Relaxed structures: Zr3C2

In Zr3C2, every Zr atom was replaced by Nb or Hf. Each began in the structure of Zr3C2, and the atoms and the lattice relaxed within its symmetry.

Nb3C2 (P63/mmc), held on the lattice of Zr3C2, relaxed in r2SCAN (VASP):
{"group": "P6_3/mmc", "cell": {"a": 3.325, "c": 16.589}, "sites": [["C", "4f", "1/3", "2/3", 0.0853], ["Nb", "2a", 0, 0, 0], ["Nb", "4f", "1/3", "2/3", 0.6489]]}

Nb3C2 (P63/mmc), held on the lattice of Zr3C2, relaxed in PBEsol (ABINIT):
{"group": "P6_3/mmc", "cell": {"a": 3.296, "c": 16.416}, "sites": [["C", "4f", "1/3", "2/3", 0.084], ["Nb", "2a", 0, 0, 0], ["Nb", "4f", "1/3", "2/3", 0.6489]]}
